Relaxed structures: KRb3Pt2H4

A uniaxial stress strained KRb3Pt2H4 along [100]. Positive strain is tensile. The atoms and the rest of the lattice relaxed, so that the only stress is the imposed one.

KRb3Pt2H4 (P-4m2), relaxed in r2SCAN (our DFT code):
{"group": "P-4m2", "cell": {"a": 5.703, "c": 8.012}, "sites": [["H", "2g", 0, 0.5, 0.05], ["H", "2g", 0, 0.5, 0.4636], ["K", "1d", 0, 0, 0.5], ["Pt", "2g", 0, 0.5, 0.2568], ["Rb", "1a", 0, 0, 0], ["Rb", "1b", 0.5, 0.5, 0], ["Rb", "1c", 0.5, 0.5, 0.5]]}

KRb3Pt2H4 (P-4m2), relaxed in PBEsol (our DFT code):
{"group": "P-4m2", "cell": {"a": 5.642, "c": 7.948}, "sites": [["H", "2g", 0, 0.5, 0.0473], ["H", "2g", 0, 0.5, 0.4645], ["K", "1d", 0, 0, 0.5], ["Pt", "2g", 0, 0.5, 0.2559], ["Rb", "1a", 0, 0, 0], ["Rb", "1b", 0.5, 0.5, 0], ["Rb", "1c", 0.5, 0.5, 0.5]]}

KRb3Pt2H4 (P-4m2), relaxed in AM05 (VASP):
{"group": "P-4m2", "cell": {"a": 5.707, "c": 8.131}, "sites": [["H", "2g", 0, 0.5, 0.0516], ["H", "2g", 0, 0.5, 0.4596], ["K", "1d", 0, 0, 0.5], ["Pt", "2g", 0, 0.5, 0.2556], ["Rb", "1a", 0, 0, 0], ["Rb", "1b", 0.5, 0.5, 0], ["Rb", "1c", 0.5, 0.5, 0.5]]}

KRb3Pt2H4 (P-4m2), relaxed in WC (SIESTA):
{"group": "P-4m2", "cell": {"a": 5.654, "c": 7.903}, "sites": [["H", "2g", 0, 0.5, 0.0458], ["H", "2g", 0, 0.5, 0.467], ["K", "1d", 0, 0, 0.5], ["Pt", "2g", 0, 0.5, 0.2564], ["Rb", "1a", 0, 0, 0], ["Rb", "1b", 0.5, 0.5, 0], ["Rb", "1c", 0.5, 0.5, 0.5]]}

KRb3Pt2H4 (P-4m2), -0.8% uniaxial strain along [100], relaxed in r2SCAN (our DFT code):
{"group": "Pmm2", "cell": {"a": 5.657, "b": 5.715, "c": 8.034}, "sites": [["H", "1a", 0, 0, 0.2128], ["H", "1a", 0, 0, 0.8005], ["H", "1d", 0.5, 0.5, 0.2868], ["H", "1d", 0.5, 0.5, 0.6991], ["K", "1b", 0, 0.5, 0.2499], ["Pt", "1a", 0, 0, 0.0066], ["Pt", "1d", 0.5, 0.5, 0.493], ["Rb", "1b", 0, 0.5, 0.752], ["Rb", "1c", 0.5, 0, 0.251], ["Rb", "1c", 0.5, 0, 0.7483]]}

KRb3Pt2H4 (P-4m2), -0.8% uniaxial strain along [100], relaxed in PBEsol (our DFT code):
{"group": "Pmm2", "cell": {"a": 5.597, "b": 5.655, "c": 7.969}, "sites": [["H", "1a", 0, 0, 0.2137], ["H", "1a", 0, 0, 0.7977], ["H", "1d", 0.5, 0.5, 0.2858], ["H", "1d", 0.5, 0.5, 0.7019], ["K", "1b", 0, 0.5, 0.2498], ["Pt", "1a", 0, 0, 0.0057], ["Pt", "1d", 0.5, 0.5, 0.4939], ["Rb", "1b", 0, 0.5, 0.7518], ["Rb", "1c", 0.5, 0, 0.251], ["Rb", "1c", 0.5, 0, 0.7485]]}

KRb3Pt2H4 (P-4m2), -0.8% uniaxial strain along [100], relaxed in AM05 (VASP):
{"group": "Pmm2", "cell": {"a": 5.662, "b": 5.72, "c": 8.149}, "sites": [["H", "1a", 0, 0, 0.2089], ["H", "1a", 0, 0, 0.8019], ["H", "1d", 0.5, 0.5, 0.2907], ["H", "1d", 0.5, 0.5, 0.6977], ["K", "1b", 0, 0.5, 0.2502], ["Pt", "1a", 0, 0, 0.0055], ["Pt", "1d", 0.5, 0.5, 0.4942], ["Rb", "1b", 0, 0.5, 0.7519], ["Rb", "1c", 0.5, 0, 0.2506], ["Rb", "1c", 0.5, 0, 0.7485]]}

KRb3Pt2H4 (P-4m2), -0.8% uniaxial strain along [100], relaxed in WC (SIESTA):
{"group": "Pmm2", "cell": {"a": 5.609, "b": 5.666, "c": 7.919}, "sites": [["H", "1a", 0, 0, 0.2163], ["H", "1a", 0, 0, 0.796], ["H", "1d", 0.5, 0.5, 0.2833], ["H", "1d", 0.5, 0.5, 0.7036], ["K", "1b", 0, 0.5, 0.25], ["Pt", "1a", 0, 0, 0.0062], ["Pt", "1d", 0.5, 0.5, 0.4935], ["Rb", "1b", 0, 0.5, 0.7518], ["Rb", "1c", 0.5, 0, 0.2507], ["Rb", "1c", 0.5, 0, 0.7486]]}

KRb3Pt2H4 (P-4m2), -1.6% uniaxial strain along [100], relaxed in r2SCAN (our DFT code):
{"group": "Pmm2", "cell": {"a": 5.612, "b": 5.727, "c": 8.059}, "sites": [["H", "1a", 0, 0, 0.2119], ["H", "1a", 0, 0, 0.8009], ["H", "1d", 0.5, 0.5, 0.2873], ["H", "1d", 0.5, 0.5, 0.6983], ["K", "1b", 0, 0.5, 0.2496], ["Pt", "1a", 0, 0, 0.0064], ["Pt", "1d", 0.5, 0.5, 0.4928], ["Rb", "1b", 0, 0.5, 0.754], ["Rb", "1c", 0.5, 0, 0.2522], ["Rb", "1c", 0.5, 0, 0.7466]]}

KRb3Pt2H4 (P-4m2), -1.6% uniaxial strain along [100], relaxed in PBEsol (our DFT code):
{"group": "Pmm2", "cell": {"a": 5.552, "b": 5.667, "c": 7.992}, "sites": [["H", "1a", 0, 0, 0.2129], ["H", "1a", 0, 0, 0.7981], ["H", "1d", 0.5, 0.5, 0.2863], ["H", "1d", 0.5, 0.5, 0.7011], ["K", "1b", 0, 0.5, 0.2496], ["Pt", "1a", 0, 0, 0.0056], ["Pt", "1d", 0.5, 0.5, 0.4937], ["Rb", "1b", 0, 0.5, 0.7538], ["Rb", "1c", 0.5, 0, 0.252], ["Rb", "1c", 0.5, 0, 0.7469]]}

KRb3Pt2H4 (P-4m2), -1.6% uniaxial strain along [100], relaxed in AM05 (VASP):
{"group": "Pmm2", "cell": {"a": 5.616, "b": 5.733, "c": 8.169}, "sites": [["H", "1a", 0, 0, 0.2081], ["H", "1a", 0, 0, 0.8022], ["H", "1d", 0.5, 0.5, 0.291], ["H", "1d", 0.5, 0.5, 0.697], ["K", "1b", 0, 0.5, 0.2503], ["Pt", "1a", 0, 0, 0.0053], ["Pt", "1d", 0.5, 0.5, 0.494], ["Rb", "1b", 0, 0.5, 0.7538], ["Rb", "1c", 0.5, 0, 0.2514], ["Rb", "1c", 0.5, 0, 0.7469]]}

KRb3Pt2H4 (P-4m2), -1.6% uniaxial strain along [100], relaxed in WC (SIESTA):
{"group": "Pmm2", "cell": {"a": 5.563, "b": 5.68, "c": 7.939}, "sites": [["H", "1a", 0, 0, 0.2154], ["H", "1a", 0, 0, 0.7963], ["H", "1d", 0.5, 0.5, 0.2837], ["H", "1d", 0.5, 0.5, 0.7029], ["K", "1b", 0, 0.5, 0.2503], ["Pt", "1a", 0, 0, 0.0059], ["Pt", "1d", 0.5, 0.5, 0.4934], ["Rb", "1b", 0, 0.5, 0.7542], ["Rb", "1c", 0.5, 0, 0.2514], ["Rb", "1c", 0.5, 0, 0.7465]]}

KRb3Pt2H4 (P-4m2), -2.4% uniaxial strain along [100], relaxed in r2SCAN (our DFT code):
{"group": "Pmm2", "cell": {"a": 5.566, "b": 5.739, "c": 8.086}, "sites": [["H", "1a", 0, 0, 0.2109], ["H", "1a", 0, 0, 0.8014], ["H", "1d", 0.5, 0.5, 0.2879], ["H", "1d", 0.5, 0.5, 0.6974], ["K", "1b", 0, 0.5, 0.2492], ["Pt", "1a", 0, 0, 0.0062], ["Pt", "1d", 0.5, 0.5, 0.4927], ["Rb", "1b", 0, 0.5, 0.7561], ["Rb", "1c", 0.5, 0, 0.2534], ["Rb", "1c", 0.5, 0, 0.7448]]}

KRb3Pt2H4 (P-4m2), -2.4% uniaxial strain along [100], relaxed in PBEsol (our DFT code):
{"group": "Pmm2", "cell": {"a": 5.507, "b": 5.679, "c": 8.019}, "sites": [["H", "1a", 0, 0, 0.2119], ["H", "1a", 0, 0, 0.7986], ["H", "1d", 0.5, 0.5, 0.2868], ["H", "1d", 0.5, 0.5, 0.7003], ["K", "1b", 0, 0.5, 0.2495], ["Pt", "1a", 0, 0, 0.0053], ["Pt", "1d", 0.5, 0.5, 0.4936], ["Rb", "1b", 0, 0.5, 0.756], ["Rb", "1c", 0.5, 0, 0.253], ["Rb", "1c", 0.5, 0, 0.7449]]}

KRb3Pt2H4 (P-4m2), -2.4% uniaxial strain along [100], relaxed in AM05 (VASP):
{"group": "Pmm2", "cell": {"a": 5.57, "b": 5.747, "c": 8.191}, "sites": [["H", "1a", 0, 0, 0.2073], ["H", "1a", 0, 0, 0.8026], ["H", "1d", 0.5, 0.5, 0.2914], ["H", "1d", 0.5, 0.5, 0.6963], ["K", "1b", 0, 0.5, 0.2502], ["Pt", "1a", 0, 0, 0.005], ["Pt", "1d", 0.5, 0.5, 0.4939], ["Rb", "1b", 0, 0.5, 0.7559], ["Rb", "1c", 0.5, 0, 0.2522], ["Rb", "1c", 0.5, 0, 0.7452]]}

KRb3Pt2H4 (P-4m2), -2.4% uniaxial strain along [100], relaxed in WC (SIESTA):
{"group": "Pmm2", "cell": {"a": 5.518, "b": 5.694, "c": 7.962}, "sites": [["H", "1a", 0, 0, 0.2143], ["H", "1a", 0, 0, 0.7965], ["H", "1d", 0.5, 0.5, 0.2843], ["H", "1d", 0.5, 0.5, 0.7021], ["K", "1b", 0, 0.5, 0.2509], ["Pt", "1a", 0, 0, 0.0054], ["Pt", "1d", 0.5, 0.5, 0.4933], ["Rb", "1b", 0, 0.5, 0.7572], ["Rb", "1c", 0.5, 0, 0.2519], ["Rb", "1c", 0.5, 0, 0.7441]]}

KRb3Pt2H4 (P-4m2), -2.4% uniaxial strain along [100], other dimensions held, relaxed in r2SCAN (our DFT code):
{"group": "Pmm2", "cell": {"a": 5.566, "b": 5.703, "c": 8.01}, "sites": [["H", "1a", 0, 0, 0.2132], ["H", "1a", 0, 0, 0.7999], ["H", "1d", 0.5, 0.5, 0.2858], ["H", "1d", 0.5, 0.5, 0.6992], ["K", "1b", 0, 0.5, 0.2492], ["Pt", "1a", 0, 0, 0.0066], ["Pt", "1d", 0.5, 0.5, 0.4926], ["Rb", "1b", 0, 0.5, 0.7549], ["Rb", "1c", 0.5, 0, 0.2528], ["Rb", "1c", 0.5, 0, 0.7458]]}

KRb3Pt2H4 (P-4m2), -2.4% uniaxial strain along [100], other dimensions held, relaxed in PBEsol (our DFT code):
{"group": "Pmm2", "cell": {"a": 5.507, "b": 5.642, "c": 7.948}, "sites": [["H", "1a", 0, 0, 0.2141], ["H", "1a", 0, 0, 0.7971], ["H", "1d", 0.5, 0.5, 0.285], ["H", "1d", 0.5, 0.5, 0.702], ["K", "1b", 0, 0.5, 0.2493], ["Pt", "1a", 0, 0, 0.0056], ["Pt", "1d", 0.5, 0.5, 0.4935], ["Rb", "1b", 0, 0.5, 0.7547], ["Rb", "1c", 0.5, 0, 0.2526], ["Rb", "1c", 0.5, 0, 0.746]]}

KRb3Pt2H4 (P-4m2), -2.4% uniaxial strain along [100], other dimensions held, relaxed in AM05 (VASP):
{"group": "Pmm2", "cell": {"a": 5.57, "b": 5.707, "c": 8.129}, "sites": [["H", "1a", 0, 0, 0.2091], ["H", "1a", 0, 0, 0.8013], ["H", "1d", 0.5, 0.5, 0.2899], ["H", "1d", 0.5, 0.5, 0.6977], ["K", "1b", 0, 0.5, 0.2501], ["Pt", "1a", 0, 0, 0.0053], ["Pt", "1d", 0.5, 0.5, 0.4939], ["Rb", "1b", 0, 0.5, 0.7547], ["Rb", "1c", 0.5, 0, 0.2518], ["Rb", "1c", 0.5, 0, 0.7461]]}

KRb3Pt2H4 (P-4m2), -2.4% uniaxial strain along [100], other dimensions held, relaxed in WC (SIESTA):
{"group": "Pmm2", "cell": {"a": 5.518, "b": 5.654, "c": 7.903}, "sites": [["H", "1a", 0, 0, 0.2163], ["H", "1a", 0, 0, 0.7955], ["H", "1d", 0.5, 0.5, 0.2827], ["H", "1d", 0.5, 0.5, 0.7036], ["K", "1b", 0, 0.5, 0.2505], ["Pt", "1a", 0, 0, 0.0059], ["Pt", "1d", 0.5, 0.5, 0.4933], ["Rb", "1b", 0, 0.5, 0.7557], ["Rb", "1c", 0.5, 0, 0.2514], ["Rb", "1c", 0.5, 0, 0.7451]]}
